Hf2Si2PI (P4mm)

The starting structure is that of HfSiS (P4/nmm), with S replaced by equal parts of P and I in one ordered arrangement.

VASP relaxed the cell in PBEsol, with PBE PAW potentials (Si, P, I, Hf_pv), a 450 eV cutoff, Gaussian smearing of 0.1 eV. A copy was also relaxed with the machine-learned potential SevenNet-0.

Computing times, on virtual CPUs of a shared server
Method | k-points | One run
PBEsol (VASP) | 11×11×4 | 77 s on 1 CPU
r2SCAN (VASP) | 11×11×4 | 4.4 min on 1 CPU
SevenNet-0 | n/a | under 1 s on 1 CPU
One run is the wall time to compute the 6-atom cell from scratch, at fixed geometry with those k-points, plus any analysis of its bands, orbitals and charges, which differs between methods.

The density of states is a broadened average over interpolated bands, and can be 20% or more from the value at the Fermi level itself. The orbitals' densities at the program's own Fermi level add up to more than the PBEsol density of states. Two such values in three are over 10% too low, and some by half. The formation energy's elemental references include the I2 molecule and orthorhombic P.

The crystal is tetragonal (P4mm). Its primitive cell in extended XYZ format, in Å:
6
Lattice="0 2.5179 -2.5179 0 2.5179 2.5179 8.8519 0 0" pbc="T T T"
Si 8.776 1.259 1.259
Si 8.776 1.259 -1.259
P 5.818 0 0
I 3.431 2.518 0
Hf 1.967 0 0
Hf 6.639 2.518 0

Property | Method and value
Formation energy (eV/atom) | PBEsol gives −0.725, SevenNet-0 gives −0.709
Volume per atom (Å³) | PBEsol gives 18.71, SevenNet-0 gives 20.65
Bulk modulus (GPa) | SevenNet-0 gives 59
Density of states at E_F (states/eV per atom) | PBEsol gives 0.19

It has no band gap in PBEsol.

At 0 K, SevenNet-0 finds no imaginary vibration in a supercell of 24 atoms.